TaPtCuAl (P4mm)

This crystal was built from TaRuCuAl (P4mm; itself made from RuAl by substitution) by replacing Ru by Pt.

We optimised the atoms and lattice with plane-wave PBEsol in VASP, keeping the symmetry. For comparison we relaxed it with the machine-learned potential PET-OMat-S.

Computing times, on virtual CPUs of a shared server
Method | k-points | One run
PBEsol (VASP) | 14×14×6 | 60 s on 1 CPU
r2SCAN (VASP) | 14×14×6 | 2.6 min on 2 CPUs
PET-OMat-S | n/a | under 1 s on 1 CPU
One run is the wall time to compute the 4-atom cell from scratch, at fixed geometry with those k-points, plus any analysis of its bands, orbitals and charges, which differs between methods.

The plasma energy is the unscreened one, from the bands' slopes on the Fermi surface, which was sampled on a fine grid of its own, and not on the k-mesh. It is not the plasmon's energy, which is shifted by transitions between bands. Among metals that have been measured, Drude fits to optical data mostly come within 10% of such values for simple and noble metals. They are up to about 40% lower for transition metals and their compounds, and lower still for strongly correlated ones. The mean over directions is a root mean square. Spin-orbit coupling can matter with Pt and Ta: in tests on metals with 5d elements, it lowered the plasma energy by 5% typically and 17% at most. The product ρλ of resistivity and mean free path follows from the Fermi surface alone, which was sampled on a fine grid of its own, and not on the k-mesh. It assumes one mean free path λ for all electrons, and gives neither ρ nor λ by itself. The smaller it is, the less resistivity a thin film's or wire's surfaces add. As a guide to real films it is rough: among metals that have been measured, fits to resistivity against thickness match it for some, and are larger for most, at times tenfold. The mean over directions is a harmonic one, and can be far from the value in any one direction: here the values in the basal plane and along c differ by a factor of up to 1.9. Spin-orbit coupling can matter with Pt and Ta: in tests on W and Pt, it raised ρλ by 10 to 25%.

Property | Method and value
Formation energy (eV/atom) | PBEsol gives −0.470, PET-OMat-S gives −0.455
Volume per atom (Å³) | PBEsol gives 14.26, PET-OMat-S gives 14.72
Drude plasma energy (mean over directions), in eV | PBEsol gives 4.70
Resistivity times mean free path, ρλ (mean over directions), in 10⁻¹⁶ Ω m² | PBEsol gives 12.5

It has no band gap in PBEsol, and the states at the Fermi level are mainly Ta d and Pt d.

At 0 K, PBEsol finds no imaginary vibration at the zone centre.

The crystal is tetragonal (P4mm). Its primitive cell in extended XYZ format, in Å:
4
Lattice="2.8474 0 0 0 2.8474 0 0 0 7.0364" pbc="T T T"
Al 0 0 3.416
Cu 1.424 1.424 1.923
Pt 1.424 1.424 5.104
Ta 0 0 0.112